Relaxed structures: InVO4

In InVO4, every V atom was replaced by As or Bi. Each began in the structure of InVO4, and the atoms and the lattice relaxed within its symmetry.

InVO4 (Cmcm), relaxed in LDA (Quantum ESPRESSO):
{"group": "Cmcm", "cell": {"a": 5.685, "b": 8.402, "c": 6.561}, "sites": [["In", "4a", 0, 0, 0], ["O", "8f", 0, 0.2487, 0.5439], ["O", "8g", 0.2424, 0.0228, 0.25], ["V", "4c", 0, 0.3615, 0.75]]}

InBiO4 (Cmcm), relaxed in LDA (Quantum ESPRESSO):
{"group": "Cmcm", "cell": {"a": 5.783, "b": 9.199, "c": 6.618}, "sites": [["Bi", "4c", 0, 0.3381, 0.75], ["In", "4a", 0, 0, 0], ["O", "8f", 0, 0.227, 0.0068], ["O", "8g", 0.2419, 0.0104, 0.25]]}
